Relaxed structures: GaAl2Sb3

One point defect at a time was put into GaAl2Sb3: Al vacancy (site 2 of 2); Ga-on-Sb antisite (next to 1 Al and 3 Ga). The perfect cell has 24 atoms. Its lattice was held, and the atoms relaxed.

A neutral Al vacancy (site 2 of 2) in GaAl2Sb3 (P3m1), 24-atom cell, relaxed in PBE (VASP):
{"group": "P3m1", "cell": {"a": 8.808, "c": 10.778}, "sites": [["Al", "1b", "1/3", "2/3", 0.0013], ["Al", "3d", 0.0045, 0.5023, 0.6635], ["Al", "3d", 0.323, 0.1615, 0.9944], ["Ga", "1c", "2/3", "1/3", 0.3296], ["Ga", "3d", 0.1657, 0.3314, 0.3419], ["Sb", "1a", 0, 0, 0.8901], ["Sb", "1b", "1/3", "2/3", 0.2554], ["Sb", "1c", "2/3", "1/3", 0.5836], ["Sb", "3d", 0.1538, 0.3076, 0.5919], ["Sb", "3d", 0.3295, 0.1648, 0.2492], ["Sb", "3d", 0.5006, 0.0013, 0.9171]]}

A neutral Ga-on-Sb antisite (next to 1 Al and 3 Ga) in GaAl2Sb3 (P3m1), 24-atom cell, relaxed in PBE (VASP):
{"group": "P3m1", "cell": {"a": 8.808, "c": 10.778}, "sites": [["Al", "1a", 0, 0, 0.0047], ["Al", "1c", "2/3", "1/3", 0.6677], ["Al", "3d", 0.0009, 0.5004, 0.0009], ["Al", "3d", 0.1674, 0.3348, 0.6668], ["Ga", "1a", 0, 0, 0.2379], ["Ga", "1b", "1/3", "2/3", 0.3304], ["Ga", "3d", 0.3147, 0.1573, 0.3344], ["Sb", "1b", "1/3", "2/3", 0.5802], ["Sb", "1c", "2/3", "1/3", 0.9179], ["Sb", "3d", 0.1664, 0.3328, 0.9168], ["Sb", "3d", 0.3331, 0.1665, 0.5834], ["Sb", "3d", 0.5013, 0.0026, 0.2514]]}
